Relaxed structures: Hf2TiNi4Ge4

In Hf2TiNi4Ge4, every Ti atom was replaced by Si, Nb or W. Each began in the structure of Hf2TiNi4Ge4, and the atoms and the lattice relaxed within its symmetry.

Hf2TiNi4Ge4 (Immm), relaxed in HISS:
{"group": "Immm", "cell": {"a": 3.863, "b": 6.368, "c": 12.689}, "sites": [["Ge", "4g", 0, 0.2942, 0], ["Ge", "4j", 0, 0.5, 0.2919], ["Hf", "4i", 0, 0, 0.3706], ["Ni", "8l", 0, 0.2015, 0.1781], ["Ti", "2b", 0, 0.5, 0.5]]}

Hf2SiNi4Ge4 (Immm), unstable to distortion according to a learned potential, relaxed in PBEsol:
{"group": "Immm", "cell": {"a": 3.856, "b": 6.546, "c": 12.686}, "sites": [["Ge", "4g", 0, 0.2975, 0], ["Ge", "4j", 0, 0.5, 0.2948], ["Hf", "4i", 0, 0, 0.3708], ["Ni", "8l", 0, 0.2066, 0.1824], ["Si", "2b", 0, 0.5, 0.5]]}

Hf2SiNi4Ge4 (Immm), unstable to distortion according to a learned potential, relaxed in HSE06:
{"group": "Immm", "cell": {"a": 3.887, "b": 6.567, "c": 12.716}, "sites": [["Ge", "4g", 0, 0.2999, 0], ["Ge", "4j", 0, 0.5, 0.2943], ["Hf", "4i", 0, 0, 0.3699], ["Ni", "8l", 0, 0.2056, 0.1817], ["Si", "2b", 0, 0.5, 0.5]]}

Hf2SiNi4Ge4 (Immm), unstable to distortion according to a learned potential, relaxed in HISS:
{"group": "Immm", "cell": {"a": 3.874, "b": 6.534, "c": 12.645}, "sites": [["Ge", "4g", 0, 0.301, 0], ["Ge", "4j", 0, 0.5, 0.2947], ["Hf", "4i", 0, 0, 0.3694], ["Ni", "8l", 0, 0.2055, 0.1816], ["Si", "2b", 0, 0.5, 0.5]]}

Hf2NbNi4Ge4 (Immm), relaxed in PBEsol:
{"group": "Immm", "cell": {"a": 3.874, "b": 6.35, "c": 12.739}, "sites": [["Ge", "4g", 0, 0.2958, 0], ["Ge", "4j", 0, 0.5, 0.2884], ["Hf", "4i", 0, 0, 0.3723], ["Nb", "2b", 0, 0.5, 0.5], ["Ni", "8l", 0, 0.1986, 0.1754]]}

Hf2NbNi4Ge4 (Immm), relaxed in HSE06:
{"group": "Immm", "cell": {"a": 3.887, "b": 6.353, "c": 12.838}, "sites": [["Ge", "4g", 0, 0.2966, 0], ["Ge", "4j", 0, 0.5, 0.2889], ["Hf", "4i", 0, 0, 0.3705], ["Nb", "2b", 0, 0.5, 0.5], ["Ni", "8l", 0, 0.199, 0.1739]]}

Hf2NbNi4Ge4 (Immm), relaxed in HISS:
{"group": "Immm", "cell": {"a": 3.869, "b": 6.322, "c": 12.788}, "sites": [["Ge", "4g", 0, 0.2976, 0], ["Ge", "4j", 0, 0.5, 0.289], ["Hf", "4i", 0, 0, 0.3699], ["Nb", "2b", 0, 0.5, 0.5], ["Ni", "8l", 0, 0.1989, 0.1735]]}

Hf2WNi4Ge4 (Immm), relaxed in r2SCAN:
{"group": "Immm", "cell": {"a": 3.908, "b": 6.285, "c": 12.741}, "sites": [["Ge", "4g", 0, 0.2884, 0], ["Ge", "4j", 0, 0.5, 0.2902], ["Hf", "4i", 0, 0, 0.3727], ["Ni", "8l", 0, 0.1987, 0.1754], ["W", "2b", 0, 0.5, 0.5]]}

Hf2WNi4Ge4 (Immm), relaxed in PBEsol:
{"group": "Immm", "cell": {"a": 3.895, "b": 6.256, "c": 12.692}, "sites": [["Ge", "4g", 0, 0.2885, 0], ["Ge", "4j", 0, 0.5, 0.2902], ["Hf", "4i", 0, 0, 0.3732], ["Ni", "8l", 0, 0.1987, 0.1755], ["W", "2b", 0, 0.5, 0.5]]}

Hf2WNi4Ge4 (Immm), relaxed in HSE06:
{"group": "Immm", "cell": {"a": 3.912, "b": 6.237, "c": 12.798}, "sites": [["Ge", "4g", 0, 0.2887, 0], ["Ge", "4j", 0, 0.5, 0.2905], ["Hf", "4i", 0, 0, 0.3714], ["Ni", "8l", 0, 0.1991, 0.174], ["W", "2b", 0, 0.5, 0.5]]}

Hf2WNi4Ge4 (Immm), relaxed in HISS:
{"group": "Immm", "cell": {"a": 3.893, "b": 6.201, "c": 12.753}, "sites": [["Ge", "4g", 0, 0.2895, 0], ["Ge", "4j", 0, 0.5, 0.2904], ["Hf", "4i", 0, 0, 0.3709], ["Ni", "8l", 0, 0.199, 0.1736], ["W", "2b", 0, 0.5, 0.5]]}
